Relaxed structures: Cd2HgSeTe2

In Cd2HgSeTe2, one Se atom in 6 was replaced by P, Cl or Bi. All runs used one cell of 36 atoms, in which the atoms and the lattice relaxed.

Cd2HgSeTe2 (Cmc21), relaxed in r2SCAN:
{"group": "Cmc2_1", "cell": {"a": 13.619, "b": 7.855, "c": 7.444}, "sites": [["Cd", "8b", 0.1581, 0.3239, 0.4783], ["Hg", "4a", 0, 0.1617, 0.0013], ["Se", "4a", 0, 0.1589, 0.3636], ["Te", "8b", 0.1656, 0.3331, 0.8595]]}

Cd2HgSeTe2 (Cmc21), relaxed in r2SCAN+rVV10+SOC:
{"group": "Cmc2_1", "cell": {"a": 13.515, "b": 7.79, "c": 7.394}, "sites": [["Cd", "8b", 0.1579, 0.3233, 0.4781], ["Hg", "4a", 0, 0.1621, 0.0024], ["Se", "4a", 0, 0.1571, 0.3629], ["Te", "8b", 0.1652, 0.3328, 0.8595]]}

P substituting for Se in Cd2HgSeTe2 (Cmc21), 1 in 6, relaxed in r2SCAN:
36
Lattice="0 -7.8289 -7.425 -6.7739 3.9227 -7.4337 6.7739 3.9227 -7.4337" pbc="T T T"
Hg 0 1.291 -18.594
Se 0 -1.213 -17.546
Hg 0 6.588 -14.858
Hg 0 -1.182 -14.836
Cd -4.623 -1.316 -14.687
Cd 4.623 -1.316 -14.687
Cd -2.173 2.525 -14.679
Cd 2.173 2.525 -14.679
Te -2.244 -2.594 -13.821
Te 2.244 -2.594 -13.821
Se 0 1.294 -13.796
Hg 0 0.946 -11.05
Cd -2.095 -2.505 -10.977
Cd 2.095 -2.505 -10.977
Cd -4.606 1.404 -10.955
Cd 4.606 1.404 -10.955
Cd -2.13 5.3 -10.994
Cd 2.13 5.3 -10.994
P 0 -1.348 -10.187
Te -2.256 -5.213 -10.094
Te 2.256 -5.213 -10.094
Te -4.523 -1.3 -10.088
Te 4.523 -1.3 -10.088
Te -2.184 2.608 -10.128
Te 2.184 2.608 -10.128
Hg 0 -1.213 -7.743
Cd -2.115 2.547 -7.297
Cd 2.115 2.547 -7.297
Se 0 -6.564 -6.411
Te -2.18 -2.56 -6.359
Te 2.18 -2.56 -6.359
Se 0 1.214 -6.41
Te -4.517 1.319 -6.393
Te 4.517 1.319 -6.393
Hg 0 1.278 -3.723
Se 0 -1.236 -2.679

P substituting for Se in Cd2HgSeTe2 (Cmc21), 1 in 6, relaxed in PBEsol (doubtful: it relaxed to a cell whose proportions differ from the given one's by over 8%):
36
Lattice="0 -7.7504 -7.3499 -6.7115 3.8811 -7.3562 6.7115 3.8811 -7.3562" pbc="T T T"
Hg 0 1.27 -18.397
Se 0 -1.208 -17.365
Hg 0 -1.184 -14.685
Hg 0 6.528 -14.698
Cd -4.576 -1.306 -14.541
Cd 4.576 -1.306 -14.541
Cd -2.155 2.495 -14.531
Cd 2.155 2.495 -14.531
Te -2.226 -2.573 -13.676
Te 2.226 -2.573 -13.676
Se 0 1.273 -13.654
Cd -2.07 -2.474 -10.862
Cd 2.07 -2.474 -10.862
Hg 0 0.953 -10.95
Cd -2.115 5.242 -10.882
Cd 2.115 5.242 -10.882
Cd -4.562 1.384 -10.842
Cd 4.562 1.384 -10.842
P 0 -1.326 -10.073
Te -2.236 -5.157 -9.995
Te 2.236 -5.157 -9.995
Te -4.478 -1.292 -9.987
Te 4.478 -1.292 -9.987
Te -2.163 2.578 -10.024
Te 2.163 2.578 -10.024
Hg 0 -1.203 -7.638
Cd -2.097 2.519 -7.221
Cd 2.097 2.519 -7.221
Se 0 -6.494 -6.346
Te -2.16 -2.536 -6.295
Te 2.16 -2.536 -6.295
Se 0 1.198 -6.34
Te -4.475 1.302 -6.329
Te 4.475 1.302 -6.329
Hg 0 1.258 -3.676
Se 0 -1.226 -2.65

Cl substituting for Se in Cd2HgSeTe2 (Cmc21), 1 in 6, relaxed in r2SCAN:
36
Lattice="0 -7.947 -7.478 -6.8371 3.9655 -7.4693 6.8371 3.9655 -7.4693" pbc="T T T"
Hg 0 1.24 -18.694
Se 0 -1.297 -17.717
Hg 0 -1.309 -15.017
Hg 0 6.646 -14.984
Cd -4.681 -1.458 -14.767
Cd 4.681 -1.458 -14.767
Cd -2.138 2.597 -14.826
Cd 2.138 2.597 -14.826
Se 0 1.251 -13.997
Te -2.256 -2.656 -13.904
Te 2.256 -2.656 -13.904
Hg 0 1.769 -11.41
Cd -2.202 -2.644 -11.078
Cd 2.202 -2.644 -11.078
Cd -4.656 1.363 -11.085
Cd 4.656 1.363 -11.085
Cd -2.178 5.357 -11.054
Cd 2.178 5.357 -11.054
Cl 0 -1.462 -10.301
Te -4.558 -1.333 -10.195
Te 4.558 -1.333 -10.195
Te -2.265 -5.314 -10.145
Te 2.265 -5.314 -10.145
Te -2.315 2.661 -10.112
Te 2.315 2.661 -10.112
Cd -2.202 2.587 -7.254
Cd 2.202 2.587 -7.254
Hg 0 -1.242 -6.816
Se 0 -6.715 -6.479
Te -2.345 -2.706 -6.461
Te 2.345 -2.706 -6.461
Te -4.586 1.307 -6.436
Te 4.586 1.307 -6.436
Se 0 1.365 -6.407
Hg 0 1.263 -3.669
Se 0 -1.305 -2.772

Cl substituting for Se in Cd2HgSeTe2 (Cmc21), 1 in 6, relaxed in PBEsol (doubtful: it relaxed to a cell whose proportions differ from the given one's by over 8%):
36
Lattice="0 -7.8736 -7.3769 -6.7728 3.934 -7.3737 6.7728 3.934 -7.3737" pbc="T T T"
Hg 0 1.234 -18.429
Se 0 -1.276 -17.471
Hg 0 -1.283 -14.789
Hg 0 6.584 -14.776
Cd -4.64 -1.448 -14.57
Cd 4.64 -1.448 -14.57
Cd -2.118 2.593 -14.631
Cd 2.118 2.593 -14.631
Se 0 1.256 -13.812
Te -2.236 -2.628 -13.722
Te 2.236 -2.628 -13.722
Hg 0 1.779 -11.25
Cd -4.625 1.354 -10.96
Cd 4.625 1.354 -10.96
Cd -2.173 -2.617 -10.919
Cd 2.173 -2.617 -10.919
Cd -2.164 5.319 -10.896
Cd 2.164 5.319 -10.896
Cl 0 -1.421 -10.155
Te -4.514 -1.315 -10.067
Te 4.514 -1.315 -10.067
Te -2.233 -5.265 -10.012
Te 2.233 -5.265 -10.012
Te -2.306 2.643 -9.986
Te 2.306 2.643 -9.986
Cd -2.183 2.571 -7.163
Cd 2.183 2.571 -7.163
Hg 0 -1.242 -6.774
Se 0 -6.663 -6.373
Te -2.326 -2.684 -6.399
Te 2.326 -2.684 -6.399
Se 0 1.342 -6.357
Te -4.536 1.301 -6.343
Te 4.536 1.301 -6.343
Hg 0 1.236 -3.658
Se 0 -1.29 -2.725

Bi substituting for Se in Cd2HgSeTe2 (Cmc21), 1 in 6, relaxed in r2SCAN:
36
Lattice="0 -7.8977 -7.5114 -6.7921 3.9587 -7.5217 6.7921 3.9587 -7.5217" pbc="T T T"
Hg 0 1.309 -18.805
Se 0 -1.205 -17.753
Hg 0 -1.152 -15.008
Hg 0 6.646 -15.037
Cd -2.216 2.58 -14.858
Cd 2.216 2.58 -14.858
Cd -4.665 -1.302 -14.84
Cd 4.665 -1.302 -14.84
Te -2.266 -2.626 -14.077
Te 2.266 -2.626 -14.077
Se 0 1.357 -14.069
Cd -2.382 -2.722 -11.273
Cd 2.382 -2.722 -11.273
Hg 0 1.138 -11.342
Cd -4.602 1.443 -11.068
Cd 4.602 1.443 -11.068
Cd -2.112 5.334 -11.12
Cd 2.112 5.334 -11.12
Bi 0 -1.434 -10.322
Te -2.284 -5.313 -10.175
Te 2.284 -5.313 -10.175
Te -4.556 -1.282 -10.194
Te 4.556 -1.282 -10.194
Te -2.195 2.659 -10.223
Te 2.195 2.659 -10.223
Hg 0 -1.146 -7.573
Cd -2.134 2.55 -7.39
Cd 2.134 2.55 -7.39
Se 0 -6.629 -6.466
Te -2.221 -2.601 -6.374
Te 2.221 -2.601 -6.374
Te -4.534 1.336 -6.449
Se 0 1.312 -6.399
Te 4.534 1.336 -6.449
Hg 0 1.283 -3.713
Se 0 -1.251 -2.692

Bi substituting for Se in Cd2HgSeTe2 (Cmc21), 1 in 6, relaxed in PBEsol (doubtful: it relaxed to a cell whose proportions differ from the given one's by over 8%):
36
Lattice="0 -7.8264 -7.4647 -6.7241 3.9058 -7.457 6.7241 3.9058 -7.457" pbc="T T T"
Hg 0 1.252 -18.661
Se 0 -1.228 -17.618
Hg 0 -1.184 -14.912
Hg 0 6.572 -14.904
Cd -4.618 -1.308 -14.738
Cd 4.618 -1.308 -14.738
Cd -2.194 2.539 -14.746
Cd 2.194 2.539 -14.746
Te -2.247 -2.622 -13.977
Te 2.247 -2.622 -13.977
Se 0 1.31 -13.967
Hg 0 1.149 -11.292
Cd -2.344 -2.695 -11.199
Cd 2.344 -2.695 -11.199
Cd -4.557 1.401 -10.97
Cd 4.557 1.401 -10.97
Cd -2.103 5.261 -11.03
Cd 2.103 5.261 -11.03
Bi 0 -1.402 -10.21
Te -2.253 -5.262 -10.106
Te 2.253 -5.262 -10.106
Te -4.509 -1.29 -10.115
Te 4.509 -1.29 -10.115
Te -2.169 2.608 -10.134
Te 2.169 2.608 -10.134
Hg 0 -1.172 -7.459
Cd -2.115 2.508 -7.325
Cd 2.115 2.508 -7.325
Se 0 -6.565 -6.423
Te -4.492 1.312 -6.394
Te 4.492 1.312 -6.394
Te -2.206 -2.587 -6.318
Te 2.206 -2.587 -6.318
Se 0 1.28 -6.347
Hg 0 1.249 -3.686
Se 0 -1.244 -2.667

Bi substituting for Se in Cd2HgSeTe2 (Cmc21), 1 in 6, relaxed in r2SCAN+rVV10+SOC:
36
Lattice="0 -7.8305 -7.4531 -6.7704 3.9063 -7.4437 6.7704 3.9063 -7.4437" pbc="T T T"
Hg 0 1.246 -18.642
Se 0 -1.228 -17.576
Hg 0 -1.182 -14.864
Hg 0 6.555 -14.893
Cd -4.654 -1.316 -14.708
Cd 4.654 -1.316 -14.708
Cd -2.204 2.525 -14.713
Cd 2.204 2.525 -14.713
Te -2.259 -2.609 -13.943
Te 2.259 -2.609 -13.943
Se 0 1.307 -13.925
Hg 0 1.124 -11.24
Cd -2.376 -2.689 -11.147
Cd 2.376 -2.689 -11.147
Cd -4.596 1.408 -10.958
Cd 4.596 1.408 -10.958
Cd -2.096 5.255 -11.007
Cd 2.096 5.255 -11.007
Bi 0 -1.453 -10.219
Te -2.284 -5.29 -10.097
Te 2.284 -5.29 -10.097
Te -4.57 -1.297 -10.105
Te 4.57 -1.297 -10.105
Te -2.184 2.59 -10.128
Te 2.184 2.59 -10.128
Hg 0 -1.116 -7.475
Cd -2.13 2.518 -7.309
Cd 2.13 2.518 -7.309
Se 0 -6.582 -6.424
Te -4.528 1.318 -6.393
Te 4.528 1.318 -6.393
Te -2.203 -2.575 -6.331
Te 2.203 -2.575 -6.331
Se 0 1.301 -6.325
Hg 0 1.28 -3.66
Se 0 -1.235 -2.674
